Relaxed structures: Au5CuSn6

Films of Au5CuSn6 with (10-10) faces were cut to different thicknesses. Each has the bulk's composition, and bare surfaces. The in-plane lattice was held at the bulk's, and all atoms relaxed.

The (10-10) surface of Au5CuSn6 (P-3m1), 3.7 Å film, relaxed in PBEsol:
12
Lattice="4.3032 0 0 0 16.2982 0 0 0 15.4845" pbc="T T F"
Sn 0 12.118 6.688
Sn 0 1.406 6.805
Sn 0 6.939 6.856
Au 2.152 0 7.742
Au 2.152 5.548 7.696
Cu 2.152 8.149 7.742
Au 2.152 13.51 7.727
Au 2.152 2.788 7.758
Au 2.152 10.75 7.789
Sn 0 9.36 8.628
Sn 0 14.892 8.68
Sn 0 4.18 8.797

The (10-10) surface of Au5CuSn6 (P-3m1), 7.5 Å film, relaxed in PBEsol:
24
Lattice="4.3032 0 0 0 16.2982 0 0 0 19.2113" pbc="T T F"
Sn 0 1.355 6.653
Sn 0 12.112 6.714
Sn 0 6.974 6.837
Au 2.152 2.763 7.754
Au 2.152 5.552 7.804
Au 2.152 10.721 7.807
Au 2.152 13.512 7.808
Au 2.152 16.281 7.771
Cu 2.152 8.135 7.866
Sn 0 4.118 8.855
Sn 0 9.374 8.876
Sn 0 14.919 8.896
Sn 2.152 1.379 10.315
Sn 2.152 6.924 10.335
Sn 2.152 12.18 10.356
Cu 0 8.163 11.345
Au 0 0.017 11.44
Au 0 2.786 11.403
Au 0 5.577 11.405
Au 0 10.746 11.407
Au 0 13.535 11.458
Sn 2.152 9.324 12.374
Sn 2.152 4.186 12.498
Sn 2.152 14.943 12.559

The (10-10) surface of Au5CuSn6 (P-3m1), 11.2 Å film, relaxed in PBEsol:
36
Lattice="4.3032 0 0 0 16.2982 0 0 0 22.938" pbc="T T F"
Sn 0 1.371 6.666
Sn 0 12.052 6.694
Sn 0 6.958 6.77
Au 2.152 2.768 7.774
Au 2.152 5.547 7.828
Au 2.152 13.5 7.8
Au 2.152 16.27 7.824
Cu 2.152 8.132 7.857
Au 2.152 10.7 7.866
Sn 0 4.128 8.904
Sn 0 9.313 8.944
Sn 0 14.87 8.935
Sn 2.152 1.388 10.28
Sn 2.152 6.957 10.285
Sn 2.152 12.13 10.309
Au 0 5.591 11.446
Au 0 0 11.469
Au 0 2.796 11.455
Cu 0 8.149 11.469
Au 0 10.707 11.492
Au 0 13.502 11.483
Sn 2.152 4.168 12.629
Sn 2.152 9.341 12.653
Sn 2.152 14.91 12.658
Sn 0 1.428 14.003
Sn 0 6.985 13.994
Sn 0 12.17 14.034
Au 2.152 0.028 15.114
Au 2.152 2.798 15.138
Au 2.152 5.598 15.072
Cu 2.152 8.166 15.081
Au 2.152 10.752 15.11
Au 2.152 13.53 15.164
Sn 0 4.247 16.244
Sn 0 9.341 16.168
Sn 0 14.928 16.272
